Relaxed structures: VMoO2

Films of VMoO2 with (10-10) faces were cut to different thicknesses. Each has the bulk's composition, and bare surfaces. The in-plane lattice was held at the bulk's, and all atoms relaxed.

The (10-10) surface of VMoO2 (P-3m1), 4.7 Å film, relaxed in PBE (VASP) (doubtful):
8
Lattice="2.7355 0 0 0 5.9681 0 0 0 16.9485" pbc="T T F"
O 0 2.025 6.538
O 0 5.282 7.403
V 1.368 0.965 7.531
Mo 1.368 3.508 7.474
V 0 5.003 9.417
O 1.368 0.686 9.546
Mo 0 2.46 9.475
O 1.368 3.943 10.411

The (10-10) surface of VMoO2 (P-3m1), 7.1 Å film, relaxed in PBE (VASP) (doubtful):
12
Lattice="2.7355 0 0 0 5.9681 0 0 0 19.3176" pbc="T T F"
O 0 3.13 6.366
V 1.368 1.944 7.233
O 0 0.146 7.28
Mo 1.368 4.461 7.411
O 1.368 1.439 9.058
V 0 0 9.659
Mo 0 2.984 9.659
O 1.368 4.529 10.259
Mo 1.368 1.507 11.907
O 0 5.822 12.038
V 1.368 4.024 12.085
O 0 2.838 12.952

The (10-10) surface of VMoO2 (P-3m1), 9.5 Å film, relaxed in PBE (VASP) (doubtful):
16
Lattice="2.7355 0 0 0 5.9681 0 0 0 21.6867" pbc="T T F"
O 0 3.343 6.307
O 0 0.577 7.273
V 1.368 2.262 7.258
Mo 1.368 4.807 7.327
O 1.368 1.918 9.199
Mo 0 3.65 9.254
V 0 0.3 9.357
O 1.368 5.058 10.3
O 0 0.91 11.387
V 1.368 5.668 12.329
Mo 1.368 2.318 12.433
O 0 4.05 12.487
Mo 0 1.162 14.36
V 0 3.706 14.429
O 1.368 5.391 14.414
O 1.368 2.625 15.379
